Crystal record: Sn2CuO3 (Pmmn)

Sn2CuO3 was modelled from Sn2ZnO3 (Pmn21; itself made from SnO by substitution) by replacing Zn by Mg, then replacing Mg by Cu.

How was it computed?
We optimised the atoms and lattice with plane-wave r2SCAN+D3(BJ) in VASP, keeping the symmetry. We then ran SCAN (VASP) on the result. For comparison we relaxed it with rev-vdW-DF2 (VASP).

Computing times, on virtual CPUs of a shared Intel Xeon server
Method | k-points | One run
r2SCAN+D3(BJ) (VASP) | 10×7×3 | not given
r2SCAN+D3(BJ) (GPAW) | 10×7×3 | 10 min on 8 CPUs
rev-vdW-DF2 (VASP) | 10×7×3 | not given
mTASK (VASP) | 10×7×3 | not given
SCAN (VASP) | 10×7×3 | not given
HSE06+D3(BJ) (VASP) | 6×4×2 | not given
One run is the wall time to compute the 12-atom cell from scratch, at fixed geometry with those k-points, plus any analysis of its bands, orbitals and charges, which differs between methods.

An atom moved by 1.3 Å as the cell relaxed, so its bonds may not be those that it was built with. The cell's proportions changed by 29% as it relaxed. The density of states is a broadened average over interpolated bands, and can be 20% or more from the value at the Fermi level itself.

What does the calculation predict?
Formation energy (eV/atom): r2SCAN+D3(BJ) gives −1.108, rev-vdW-DF2 gives −1.121
Volume per atom (Å³): r2SCAN+D3(BJ) gives 14.12, rev-vdW-DF2 gives 14.68
Density of states within 0.4 eV of E_F (states/eV per atom): r2SCAN+D3(BJ) gives 0.32, rev-vdW-DF2 gives 0.47, SCAN gives 0.38

It has no band gap in r2SCAN+D3(BJ), and the states at the Fermi level are mainly Cu d, O p and Sn s.

Where are the atoms?
The crystal is orthorhombic (Pmmn). Its primitive cell in fractional coordinates:
a, b, c = 3.365, 4.654, 10.824 Å; α, β, γ = 90°, 90°, 90°
O 0 0.4893 0.3114
O 0.5 0.5107 0.1052
O 0 0.4893 0.6052
O 0.5 0.0478 0.4583
O 0 0.9522 0.9583
O 0.5 0.5107 0.8114
Cu 0.5 0.2275 0.9583
Cu 0 0.7725 0.4583
Sn 0 0.7794 0.1365
Sn 0.5 0.2206 0.2802
Sn 0 0.7794 0.7802
Sn 0.5 0.2206 0.6365